Relaxed structures: Ga3Al5N7P

In Ga3Al5N7P, every Al atom was replaced by B or Sc. Each began in the structure of Ga3Al5N7P, and the atoms and the lattice relaxed within its symmetry.

Ga3Al5N7P (P3m1), relaxed in SG4 (VASP):
{"group": "P3m1", "cell": {"a": 3.197, "c": 21.1}, "sites": [["Al", "1b", "1/3", "2/3", 0.7664], ["Al", "1c", "2/3", "1/3", 0.1218], ["Al", "1c", "2/3", "1/3", 0.3607], ["Al", "1c", "2/3", "1/3", 0.6502], ["Al", "1c", "2/3", "1/3", 0.8829], ["Ga", "1b", "1/3", "2/3", 0.0027], ["Ga", "1b", "1/3", "2/3", 0.2417], ["Ga", "1b", "1/3", "2/3", 0.4808], ["N", "1b", "1/3", "2/3", 0.0955], ["N", "1b", "1/3", "2/3", 0.3347], ["N", "1b", "1/3", "2/3", 0.8559], ["N", "1c", "2/3", "1/3", 0.2117], ["N", "1c", "2/3", "1/3", 0.4509], ["N", "1c", "2/3", "1/3", 0.7397], ["N", "1c", "2/3", "1/3", 0.9725], ["P", "1b", "1/3", "2/3", 0.5921]]}

Ga3B5N7P (P3m1), relaxed in PBEsol (VASP):
{"group": "P3m1", "cell": {"a": 2.876, "c": 19.203}, "sites": [["B", "1b", "1/3", "2/3", 0.7654], ["B", "1c", "2/3", "1/3", 0.1223], ["B", "1c", "2/3", "1/3", 0.3714], ["B", "1c", "2/3", "1/3", 0.6558], ["B", "1c", "2/3", "1/3", 0.8735], ["Ga", "1b", "1/3", "2/3", 0.2439], ["Ga", "1b", "1/3", "2/3", 0.4936], ["Ga", "1b", "1/3", "2/3", 0.9948], ["N", "1b", "1/3", "2/3", 0.0953], ["N", "1b", "1/3", "2/3", 0.3444], ["N", "1b", "1/3", "2/3", 0.8454], ["N", "1c", "2/3", "1/3", 0.2009], ["N", "1c", "2/3", "1/3", 0.4499], ["N", "1c", "2/3", "1/3", 0.7376], ["N", "1c", "2/3", "1/3", 0.9518], ["P", "1b", "1/3", "2/3", 0.6141]]}

Ga3B5N7P (P3m1), relaxed in SG4 (VASP):
{"group": "P3m1", "cell": {"a": 2.867, "c": 19.176}, "sites": [["B", "1b", "1/3", "2/3", 0.7654], ["B", "1c", "2/3", "1/3", 0.1222], ["B", "1c", "2/3", "1/3", 0.3713], ["B", "1c", "2/3", "1/3", 0.6562], ["B", "1c", "2/3", "1/3", 0.8733], ["Ga", "1b", "1/3", "2/3", 0.244], ["Ga", "1b", "1/3", "2/3", 0.4937], ["Ga", "1b", "1/3", "2/3", 0.9949], ["N", "1b", "1/3", "2/3", 0.0953], ["N", "1b", "1/3", "2/3", 0.3444], ["N", "1b", "1/3", "2/3", 0.8453], ["N", "1c", "2/3", "1/3", 0.2007], ["N", "1c", "2/3", "1/3", 0.4497], ["N", "1c", "2/3", "1/3", 0.7377], ["N", "1c", "2/3", "1/3", 0.9516], ["P", "1b", "1/3", "2/3", 0.6142]]}

Ga3Sc5N7P (P3m1), relaxed in PBEsol (VASP):
{"group": "P3m1", "cell": {"a": 3.419, "c": 22.241}, "sites": [["Ga", "1b", "1/3", "2/3", 0.0096], ["Ga", "1b", "1/3", "2/3", 0.2408], ["Ga", "1b", "1/3", "2/3", 0.4734], ["N", "1b", "1/3", "2/3", 0.0965], ["N", "1b", "1/3", "2/3", 0.3277], ["N", "1b", "1/3", "2/3", 0.8626], ["N", "1c", "2/3", "1/3", 0.2174], ["N", "1c", "2/3", "1/3", 0.4486], ["N", "1c", "2/3", "1/3", 0.7397], ["N", "1c", "2/3", "1/3", 0.9862], ["P", "1b", "1/3", "2/3", 0.58], ["Sc", "1b", "1/3", "2/3", 0.7686], ["Sc", "1c", "2/3", "1/3", 0.122], ["Sc", "1c", "2/3", "1/3", 0.353], ["Sc", "1c", "2/3", "1/3", 0.6431], ["Sc", "1c", "2/3", "1/3", 0.8909]]}

Ga3Sc5N7P (P3m1), relaxed in SG4 (VASP):
{"group": "P3m1", "cell": {"a": 3.417, "c": 22.199}, "sites": [["Ga", "1b", "1/3", "2/3", 0.0097], ["Ga", "1b", "1/3", "2/3", 0.2406], ["Ga", "1b", "1/3", "2/3", 0.473], ["N", "1b", "1/3", "2/3", 0.0967], ["N", "1b", "1/3", "2/3", 0.3277], ["N", "1b", "1/3", "2/3", 0.8629], ["N", "1c", "2/3", "1/3", 0.2174], ["N", "1c", "2/3", "1/3", 0.4484], ["N", "1c", "2/3", "1/3", 0.7398], ["N", "1c", "2/3", "1/3", 0.9865], ["P", "1b", "1/3", "2/3", 0.5796], ["Sc", "1b", "1/3", "2/3", 0.7687], ["Sc", "1c", "2/3", "1/3", 0.122], ["Sc", "1c", "2/3", "1/3", 0.3527], ["Sc", "1c", "2/3", "1/3", 0.6431], ["Sc", "1c", "2/3", "1/3", 0.8911]]}

Ga3Sc5N7P (P3m1), held on the lattice of Ga3Al5N7P, relaxed in r2SCAN (VASP):
{"group": "P3m1", "cell": {"a": 3.21, "c": 21.062}, "sites": [["Ga", "1b", "1/3", "2/3", 0.0088], ["Ga", "1b", "1/3", "2/3", 0.2397], ["Ga", "1b", "1/3", "2/3", 0.4724], ["N", "1b", "1/3", "2/3", 0.0964], ["N", "1b", "1/3", "2/3", 0.3273], ["N", "1b", "1/3", "2/3", 0.8631], ["N", "1c", "2/3", "1/3", 0.2188], ["N", "1c", "2/3", "1/3", 0.4498], ["N", "1c", "2/3", "1/3", 0.7386], ["N", "1c", "2/3", "1/3", 0.988], ["P", "1b", "1/3", "2/3", 0.5767], ["Sc", "1b", "1/3", "2/3", 0.7686], ["Sc", "1c", "2/3", "1/3", 0.1231], ["Sc", "1c", "2/3", "1/3", 0.3541], ["Sc", "1c", "2/3", "1/3", 0.6423], ["Sc", "1c", "2/3", "1/3", 0.8923]]}

Ga3Sc5N7P (P3m1), held on the lattice of Ga3Al5N7P, relaxed in PBEsol (VASP):
{"group": "P3m1", "cell": {"a": 3.201, "c": 21.182}, "sites": [["Ga", "1b", "1/3", "2/3", 0.009], ["Ga", "1b", "1/3", "2/3", 0.2389], ["Ga", "1b", "1/3", "2/3", 0.4703], ["N", "1b", "1/3", "2/3", 0.0964], ["N", "1b", "1/3", "2/3", 0.3262], ["N", "1b", "1/3", "2/3", 0.8641], ["N", "1c", "2/3", "1/3", 0.2181], ["N", "1c", "2/3", "1/3", 0.4482], ["N", "1c", "2/3", "1/3", 0.7401], ["N", "1c", "2/3", "1/3", 0.9883], ["P", "1b", "1/3", "2/3", 0.5747], ["Sc", "1b", "1/3", "2/3", 0.7703], ["Sc", "1c", "2/3", "1/3", 0.1231], ["Sc", "1c", "2/3", "1/3", 0.353], ["Sc", "1c", "2/3", "1/3", 0.6461], ["Sc", "1c", "2/3", "1/3", 0.8933]]}

Ga3Sc5N7P (P3m1), held on the lattice of Ga3Al5N7P, relaxed in SG4 (VASP):
{"group": "P3m1", "cell": {"a": 3.192, "c": 21.154}, "sites": [["Ga", "1b", "1/3", "2/3", 0.0091], ["Ga", "1b", "1/3", "2/3", 0.2387], ["Ga", "1b", "1/3", "2/3", 0.4697], ["N", "1b", "1/3", "2/3", 0.0964], ["N", "1b", "1/3", "2/3", 0.3259], ["N", "1b", "1/3", "2/3", 0.8644], ["N", "1c", "2/3", "1/3", 0.218], ["N", "1c", "2/3", "1/3", 0.4478], ["N", "1c", "2/3", "1/3", 0.7404], ["N", "1c", "2/3", "1/3", 0.9887], ["P", "1b", "1/3", "2/3", 0.574], ["Sc", "1b", "1/3", "2/3", 0.7707], ["Sc", "1c", "2/3", "1/3", 0.1231], ["Sc", "1c", "2/3", "1/3", 0.3527], ["Sc", "1c", "2/3", "1/3", 0.6466], ["Sc", "1c", "2/3", "1/3", 0.8937]]}
